Relaxed structures: La4Pt3Ag

In La4Pt3Ag, one Ag atom in 4 was replaced by Mg or Zn. All runs used one cell of 32 atoms, in which the atoms and the lattice relaxed.

Mg substituting for Ag in La4Pt3Ag (Pmm2), 1 in 4, relaxed in r2SCAN:
{"group": "Fmm2", "cell": {"a": 9.349, "b": 16.07, "c": 22.392}, "sites": [["Ag", "4a", 0, 0, 0.6544], ["Ag", "8c", 0, 0.2431, 0.154], ["La", "4a", 0, 0, 0.0039], ["La", "4a", 0, 0, 0.5055], ["La", "8b", 0.25, 0.25, 0.3768], ["La", "8c", 0, 0.1265, 0.766], ["La", "8c", 0, 0.128, 0.2689], ["La", "8c", 0, 0.2469, 0.006], ["La", "8d", 0.2494, 0, 0.3753], ["La", "16e", 0.2411, 0.1276, 0.6242], ["Mg", "4a", 0, 0, 0.1595], ["Pt", "8b", 0.25, 0.25, 0.2385], ["Pt", "8c", 0, 0.1239, 0.8967], ["Pt", "8c", 0, 0.1248, 0.3988], ["Pt", "8d", 0.241, 0, 0.2311], ["Pt", "16e", 0.2482, 0.1252, 0.4892]]}

Mg substituting for Ag in La4Pt3Ag (Pmm2), 1 in 4, relaxed in PBEsol:
{"group": "Fmm2", "cell": {"a": 9.246, "b": 15.828, "c": 22.057}, "sites": [["Ag", "4a", 0, 0, 0.6547], ["Ag", "8c", 0, 0.2421, 0.1542], ["La", "4a", 0, 0, 0.0045], ["La", "4a", 0, 0, 0.5064], ["La", "8b", 0.25, 0.25, 0.3764], ["La", "8c", 0, 0.1264, 0.7661], ["La", "8c", 0, 0.1276, 0.2692], ["La", "8c", 0, 0.2469, 0.0067], ["La", "8d", 0.2495, 0, 0.3748], ["La", "16e", 0.24, 0.1278, 0.624], ["Mg", "4a", 0, 0, 0.1587], ["Pt", "8b", 0.25, 0.25, 0.2377], ["Pt", "8c", 0, 0.1241, 0.8975], ["Pt", "8c", 0, 0.1249, 0.3997], ["Pt", "8d", 0.2423, 0, 0.2317], ["Pt", "16e", 0.2484, 0.1251, 0.4883]]}

Mg substituting for Ag in La4Pt3Ag (Pmm2), 1 in 4, relaxed in HSE06:
{"group": "Fmm2", "cell": {"a": 9.52, "b": 16.033, "c": 22.141}, "sites": [["Ag", "4a", 0, 0, 0.6556], ["Ag", "8c", 0, 0.2437, 0.1549], ["La", "4a", 0, 0, 0.0036], ["La", "4a", 0, 0, 0.5057], ["La", "8b", 0.25, 0.25, 0.3768], ["La", "8c", 0, 0.1265, 0.767], ["La", "8c", 0, 0.1276, 0.2696], ["La", "8c", 0, 0.2472, 0.0058], ["La", "8d", 0.2488, 0, 0.3755], ["La", "16e", 0.2421, 0.1274, 0.6247], ["Mg", "4a", 0, 0, 0.1595], ["Pt", "8b", 0.25, 0.25, 0.237], ["Pt", "8c", 0, 0.1239, 0.8981], ["Pt", "8c", 0, 0.125, 0.4001], ["Pt", "8d", 0.2398, 0, 0.2296], ["Pt", "16e", 0.2485, 0.125, 0.4873]]}

Zn substituting for Ag in La4Pt3Ag (Pmm2), 1 in 4, relaxed in r2SCAN:
{"group": "Fmm2", "cell": {"a": 9.288, "b": 16.045, "c": 22.353}, "sites": [["Ag", "4a", 0, 0, 0.6538], ["Ag", "8c", 0, 0.2491, 0.6536], ["La", "4a", 0, 0, 0.0069], ["La", "4a", 0, 0, 0.506], ["La", "8b", 0.25, 0.25, 0.376], ["La", "8c", 0, 0.125, 0.7662], ["La", "8c", 0, 0.1254, 0.266], ["La", "8c", 0, 0.2498, 0.506], ["La", "8d", 0.25, 0, 0.8759], ["La", "16e", 0.2472, 0.1246, 0.1249], ["Pt", "8b", 0.25, 0.25, 0.2372], ["Pt", "8c", 0, 0.1245, 0.398], ["Pt", "8c", 0, 0.1247, 0.8975], ["Pt", "8d", 0.2412, 0, 0.2328], ["Pt", "16e", 0.2496, 0.1247, 0.9898], ["Zn", "4a", 0, 0, 0.1576]]}

Zn substituting for Ag in La4Pt3Ag (Pmm2), 1 in 4, relaxed in PBEsol:
{"group": "Fmm2", "cell": {"a": 9.189, "b": 15.818, "c": 22.015}, "sites": [["Ag", "4a", 0, 0, 0.6541], ["Ag", "8c", 0, 0.2493, 0.6537], ["La", "4a", 0, 0, 0.0076], ["La", "4a", 0, 0, 0.5069], ["La", "8b", 0.25, 0.25, 0.3756], ["La", "8c", 0, 0.125, 0.7663], ["La", "8c", 0, 0.1257, 0.2663], ["La", "8c", 0, 0.2499, 0.5067], ["La", "8d", 0.2497, 0, 0.3754], ["La", "16e", 0.2478, 0.1246, 0.1245], ["Pt", "8b", 0.25, 0.25, 0.2367], ["Pt", "8c", 0, 0.1245, 0.8984], ["Pt", "8c", 0, 0.1246, 0.3988], ["Pt", "8d", 0.2417, 0, 0.2328], ["Pt", "16e", 0.2497, 0.1247, 0.9887], ["Zn", "4a", 0, 0, 0.1577]]}

Zn substituting for Ag in La4Pt3Ag (Pmm2), 1 in 4, relaxed in HSE06:
{"group": "Fmm2", "cell": {"a": 9.461, "b": 16.0, "c": 22.137}, "sites": [["Ag", "4a", 0, 0, 0.6551], ["Ag", "8c", 0, 0.2492, 0.6546], ["La", "4a", 0, 0, 0.0063], ["La", "4a", 0, 0, 0.506], ["La", "8b", 0.25, 0.25, 0.3761], ["La", "8c", 0, 0.1252, 0.7671], ["La", "8c", 0, 0.1255, 0.2669], ["La", "8c", 0, 0.2498, 0.506], ["La", "8d", 0.2496, 0, 0.376], ["La", "16e", 0.2473, 0.1248, 0.1251], ["Pt", "8b", 0.25, 0.25, 0.2361], ["Pt", "8c", 0, 0.1245, 0.3993], ["Pt", "8c", 0, 0.1247, 0.8988], ["Pt", "8d", 0.2402, 0, 0.2313], ["Pt", "16e", 0.2499, 0.1248, 0.9878], ["Zn", "4a", 0, 0, 0.1579]]}
